Relaxed structures: TaW

The outermost plane of Ta on both faces of a (010) film of TaW was replaced by Ti, Nb or Mo. The film has 10 atoms in its cell. They relaxed, at the in-plane lattice that an earlier step gave it.

A (010) film of TaW, about 12 Å thick ({110} on the underlying cubic axes), relaxed in PBE (GPAW):
10
Lattice="4.5567 0 0 0 3.2391 0 0 0 22.2324" pbc="T T F"
Ta 0 1.62 6.487
W 2.278 0 6.646
Ta 0 0 8.794
W 2.278 1.62 8.817
W 2.278 0 11.116
Ta 0 1.62 11.116
Ta 0 0 13.439
W 2.278 1.62 13.415
W 2.278 0 15.586
Ta 0 1.62 15.746

A (010) film of TaW, about 12 Å thick ({110} on the underlying cubic axes), with Ti for the outermost Ta, spin-polarized, relaxed in PBE (GPAW):
10
Lattice="4.5567 0 0 0 3.2391 0 0 0 22.2599" pbc="T T F"
Ti 0 1.62 6.556
W 2.278 0 6.722
Ta 0 0 8.809
W 2.278 1.62 8.837
W 2.278 0 11.13
Ta 0 1.62 11.13
W 2.278 1.62 13.423
Ta 0 0 13.45
W 2.278 0 15.538
Ti 0 1.62 15.704

A (010) film of TaW, about 12 Å thick ({110} on the underlying cubic axes), with Nb for the outermost Ta, relaxed in PBE (GPAW):
10
Lattice="4.5567 0 0 0 3.2391 0 0 0 22.2599" pbc="T T F"
Nb 0 1.62 6.496
W 2.278 0 6.68
Ta 0 0 8.801
W 2.278 1.62 8.838
W 2.278 0 11.13
Ta 0 1.62 11.13
W 2.278 1.62 13.422
Ta 0 0 13.459
W 2.278 0 15.58
Nb 0 1.62 15.764

A (010) film of TaW, about 12 Å thick ({110} on the underlying cubic axes), with Mo for the outermost Ta, relaxed in PBE (GPAW):
10
Lattice="4.5567 0 0 0 3.2391 0 0 0 22.2599" pbc="T T F"
Mo 0 1.62 6.601
W 2.278 0 6.688
Ta 0 0 8.779
W 2.278 1.62 8.844
W 2.278 0 11.13
Ta 0 1.62 11.13
W 2.278 1.62 13.416
Ta 0 0 13.481
W 2.278 0 15.572
Mo 0 1.62 15.659
